Relaxed structures: CaZrTi2O7

One point defect at a time was put into CaZrTi2O7: O vacancy (site 4 of 4); O interstitial. The perfect cell has 33 atoms. Its lattice was held, and the atoms relaxed.

CaZrTi2O7 (C2), relaxed in r2SCAN+D3(BJ):
{"group": "C2", "cell": {"a": 6.681, "b": 9.059, "c": 5.148, "beta": 100.51}, "sites": [["Ca", "2a", 0, 0.9914, 0], ["O", "2b", 0, 0.2628, 0.5], ["O", "4c", 0.0784, 0.7896, 0.2726], ["O", "4c", 0.2052, 0.464, 0.2137], ["O", "4c", 0.2439, 0.6298, 0.7972], ["Ti", "4c", 0.2458, 0.2918, 0.4055], ["Zr", "2a", 0, 0.6074, 0]]}

A neutral O vacancy (site 4 of 4) in CaZrTi2O7 (C2), 33-atom cell, relaxed in HSE06 (doubtful: the result may have an error that comes from the set-up or the analysis):
32
Lattice="-5.7667 0 -4.9768 -4.2467 -4.5632 5.1201 -4.2467 4.5632 5.1201" pbc="T T T"
O -6.929 -1.914 -1.341
O -4.5 -0.333 -1.016
O -8.199 1.229 -0.892
Ca -6.674 -0.091 0.09
Zr -3.361 0.999 0.076
Zr -10.012 1.021 0.153
O -8.56 -3.33 1.027
O -2.184 -0.342 1.032
O -5.16 1.264 1.049
O -8.828 -0.337 1.209
O -6.482 -1.969 1.46
O -9.696 2.667 1.484
Ti -8.634 -1.907 2.108
Ti -2.178 -1.893 2.082
Ti -5.515 2.666 2.142
O -7.204 2.368 2.617
O -3.839 -2.24 2.663
O -10.305 -2.149 2.818
Ti -8.923 2.669 3.149
Ti -12.051 -1.912 3.184
Ti -5.607 -1.873 3.162
O -4.627 2.617 3.737
O -7.645 -1.998 3.761
O -12.081 -0.346 4.128
O -5.408 -0.345 4.156
O -9.112 1.202 4.203
Ca -4.281 4.489 5.021
Ca -7.575 -0.102 5.216
Zr -10.926 0.986 5.202
O -6.079 1.249 6.17
O -9.786 -0.339 6.296
O -7.179 -1.961 6.561

A neutral O vacancy (site 4 of 4) in CaZrTi2O7 (C2), 33-atom cell, relaxed in PBEsol (doubtful: the result may have an error that comes from the set-up or the analysis):
32
Lattice="-5.732 0 -5.0032 -4.1983 -4.5567 5.1205 -4.1983 4.5567 5.1205" pbc="T T T"
O -6.865 -1.917 -1.343
O -4.494 -0.316 -1.029
O -8.121 1.185 -0.925
Ca -6.621 -0.108 0.075
Zr -9.922 1.012 0.132
Zr -3.347 0.977 0.067
O -2.164 -0.354 1.025
O -8.481 -3.345 1.054
O -5.135 1.219 1.066
O -8.743 -0.322 1.191
O -6.385 -1.956 1.436
O -9.643 2.664 1.46
Ti -8.593 -1.9 2.115
Ti -2.123 -1.906 2.083
Ti -5.382 2.679 2.118
O -7.094 2.444 2.618
O -3.789 -2.273 2.709
O -10.28 -2.1 2.77
Ti -5.547 -1.862 3.132
Ti -8.831 2.672 3.123
Ti -12.044 -1.895 3.179
O -7.572 -2.017 3.747
O -4.488 2.63 3.739
O -12 -0.327 4.133
O -5.362 -0.32 4.099
O -9.004 1.183 4.153
Ca -4.232 4.491 5.044
Ca -7.497 -0.114 5.172
Zr -10.816 0.986 5.187
O -9.647 -0.331 6.243
O -6.026 1.208 6.165
O -7.183 -1.942 6.551

A neutral O vacancy (site 4 of 4) in CaZrTi2O7 (C2), 33-atom cell, relaxed in r2SCAN (doubtful: the result may have an error that comes from the set-up or the analysis):
32
Lattice="-5.794 0 -5.0008 -4.2479 -4.5563 5.1228 -4.2479 4.5563 5.1228" pbc="T T T"
O -6.955 -1.908 -1.35
O -4.527 -0.323 -1.036
O -8.228 1.196 -0.934
Ca -6.691 -0.086 0.072
Zr -10.036 1.015 0.132
Zr -3.369 0.982 0.063
O -2.188 -0.352 1.036
O -8.57 -3.342 1.053
O -5.172 1.239 1.057
O -8.844 -0.326 1.194
O -6.467 -1.954 1.438
O -9.711 2.668 1.454
Ti -8.681 -1.899 2.119
Ti -2.184 -1.901 2.101
Ti -5.488 2.668 2.135
O -7.191 2.378 2.624
O -3.851 -2.282 2.7
O -10.365 -2.131 2.794
Ti -5.622 -1.869 3.142
Ti -8.927 2.665 3.12
Ti -12.13 -1.901 3.166
O -4.585 2.63 3.739
O -7.667 -1.989 3.752
O -12.13 -0.332 4.122
O -5.426 -0.326 4.12
O -9.132 1.182 4.161
Ca -4.281 4.499 5.036
Ca -7.586 -0.092 5.194
Zr -10.944 0.983 5.191
O -6.079 1.227 6.184
O -9.778 -0.333 6.272
O -7.217 -1.942 6.549

A neutral O vacancy (site 4 of 4) in CaZrTi2O7 (C2), 33-atom cell, relaxed in r2SCAN+D3(BJ) (doubtful: the result may have an error that comes from the set-up or the analysis):
32
Lattice="-5.793 0 -5.0036 -4.2286 -4.5293 5.1042 -4.2286 4.5293 5.1042" pbc="T T T"
O -6.937 -1.891 -1.359
O -4.523 -0.316 -1.05
O -8.219 1.17 -0.969
Ca -6.677 -0.076 0.058
Zr -10.015 1.007 0.11
Zr -3.359 0.973 0.052
O -8.548 -3.33 1.047
O -2.181 -0.354 1.029
O -5.155 1.218 1.057
O -8.82 -0.316 1.176
O -6.445 -1.939 1.419
O -9.688 2.662 1.422
Ti -8.661 -1.884 2.105
Ti -2.175 -1.892 2.103
Ti -5.464 2.651 2.123
O -7.168 2.359 2.604
O -3.835 -2.291 2.71
O -10.346 -2.12 2.768
Ti -12.113 -1.889 3.129
Ti -5.607 -1.861 3.123
Ti -8.907 2.65 3.085
O -7.648 -1.971 3.731
O -4.559 2.623 3.724
O -12.104 -0.326 4.089
O -5.41 -0.318 4.094
O -9.109 1.159 4.115
Ca -4.265 4.492 5.011
Ca -7.56 -0.08 5.164
Zr -10.911 0.974 5.158
O -9.739 -0.327 6.241
O -6.05 1.207 6.176
O -7.196 -1.923 6.515

A neutral O interstitial in CaZrTi2O7 (C2), 33-atom cell, relaxed in HSE06:
34
Lattice="-5.7667 0 -4.9768 -4.2467 -4.5632 5.1201 -4.2467 4.5632 5.1201" pbc="T T T"
Ti -8.047 2.589 -1.961
O -6.936 -1.888 -1.333
O -8.321 1.055 -1.059
O -4.568 -0.339 -1.045
Zr -3.4 1.002 -0.016
Ca -6.738 -0.073 0.065
O -8.58 -3.22 1.013
O -2.22 -0.323 1.04
O -5.238 1.305 0.981
O -8.918 -0.272 1.208
O -6.368 -1.937 1.414
O -9.829 2.634 1.507
Ti -2.081 -1.863 2.017
Ti -8.866 -1.848 2.134
Ti -5.501 2.713 2.086
O -3.79 -2.094 2.586
O -7.206 2.451 2.61
O -10.566 -2.133 2.683
Ti -5.511 -1.895 3.053
Ti -8.949 2.656 3.131
O -7.94 -1.927 3.717
O -12.313 0.015 3.702
O -4.525 2.654 3.679
O -5.475 -0.333 4.021
O -5.816 -3.323 4.102
O -9.169 1.172 4.144
O -12.002 -0.863 4.837
Ca -7.637 -0.107 5.144
Zr -4.322 0.998 5.062
Ca -4.302 4.487 5.095
Zr -10.957 1.026 5.206
O -6.153 1.276 6.042
O -9.745 -0.252 6.34
O -7.318 -1.962 6.489

A neutral O interstitial in CaZrTi2O7 (C2), 33-atom cell, relaxed in PBEsol:
34
Lattice="-5.732 0 -5.0032 -4.1983 -4.5567 5.1205 -4.1983 4.5567 5.1205" pbc="T T T"
O -6.884 -1.889 -1.345
O -4.543 -0.333 -1.053
O -8.241 1.028 -1.113
Ca -6.681 -0.077 0.034
Zr -3.372 0.994 -0.021
O -8.529 -3.239 0.994
O -2.191 -0.312 1.039
O -5.208 1.293 0.965
O -8.806 -0.252 1.175
O -6.374 -1.924 1.4
O -9.753 2.63 1.48
Ti -2.059 -1.86 2.022
Ti -8.724 -1.835 2.101
Ti -5.412 2.717 2.073
O -3.781 -2.076 2.566
O -7.127 2.469 2.6
O -10.441 -2.084 2.66
Ti -12.176 -1.97 3.132
Ti -5.511 -1.892 3.055
Ti -8.876 2.652 3.112
O -7.816 -1.917 3.714
O -12.22 0.028 3.69
O -4.466 2.647 3.693
O -5.431 -0.329 4.032
O -5.747 -3.353 4.085
O -9.077 1.148 4.114
O -11.897 -0.878 4.827
Ca -7.562 -0.107 5.14
Zr -4.268 0.996 5.062
Ca -4.256 4.464 5.098
Zr -10.862 1.015 5.181
O -6.095 1.252 6.061
O -9.638 -0.234 6.325
O -7.271 -1.949 6.489

A neutral O interstitial in CaZrTi2O7 (C2), 33-atom cell, relaxed in r2SCAN:
34
Lattice="-5.794 0 -5.0008 -4.2479 -4.5563 5.1228 -4.2479 4.5563 5.1228" pbc="T T T"
O -6.961 -1.88 -1.343
O -4.593 -0.333 -1.058
O -8.355 1.027 -1.11
Ca -6.758 -0.058 0.045
Zr -3.407 0.993 -0.023
O -8.604 -3.224 1.007
O -2.215 -0.315 1.039
O -5.246 1.296 0.982
O -8.923 -0.256 1.191
O -6.399 -1.921 1.394
O -9.855 2.636 1.483
Ti -2.087 -1.858 2.031
Ti -8.866 -1.837 2.126
Ti -5.503 2.714 2.088
O -3.808 -2.091 2.583
O -7.22 2.445 2.6
O -10.576 -2.126 2.678
Ti -5.544 -1.892 3.043
Ti -12.318 -1.973 3.133
Ti -8.975 2.651 3.109
O -7.93 -1.914 3.713
O -12.348 0.022 3.686
O -4.529 2.654 3.687
O -5.496 -0.327 4.022
O -5.827 -3.347 4.077
O -9.196 1.146 4.11
O -12.034 -0.88 4.837
Ca -7.649 -0.095 5.141
Zr -4.324 0.993 5.063
Ca -4.3 4.485 5.097
Zr -10.981 1.017 5.191
O -6.155 1.257 6.068
O -9.75 -0.237 6.337
O -7.322 -1.949 6.482

A neutral O interstitial in CaZrTi2O7 (C2), 33-atom cell, relaxed in r2SCAN+D3(BJ):
34
Lattice="-5.793 0 -5.0036 -4.2286 -4.5293 5.1042 -4.2286 4.5293 5.1042" pbc="T T T"
Ti -8.062 2.563 -2.01
O -6.947 -1.865 -1.351
O -4.592 -0.327 -1.068
O -8.347 0.999 -1.148
Ca -6.746 -0.044 0.028
Zr -3.4 0.983 -0.032
O -8.583 -3.212 0.996
O -2.204 -0.309 1.033
O -5.231 1.284 0.98
O -8.895 -0.245 1.172
O -6.387 -1.9 1.373
O -9.836 2.627 1.456
Ti -2.077 -1.844 2.031
Ti -8.837 -1.821 2.109
Ti -5.484 2.702 2.081
O -3.798 -2.079 2.572
O -7.2 2.429 2.585
O -10.545 -2.117 2.654
Ti -5.536 -1.88 3.02
Ti -8.957 2.634 3.078
O -7.899 -1.897 3.693
O -12.313 0.021 3.659
O -4.505 2.643 3.675
O -5.81 -3.344 4.04
O -5.483 -0.32 4.002
O -9.174 1.121 4.064
O -11.998 -0.887 4.805
Zr -4.306 0.984 5.044
Ca -7.624 -0.084 5.115
Ca -4.281 4.468 5.079
Zr -10.948 1.007 5.157
O -6.127 1.24 6.058
O -9.712 -0.226 6.31
O -7.292 -1.931 6.45
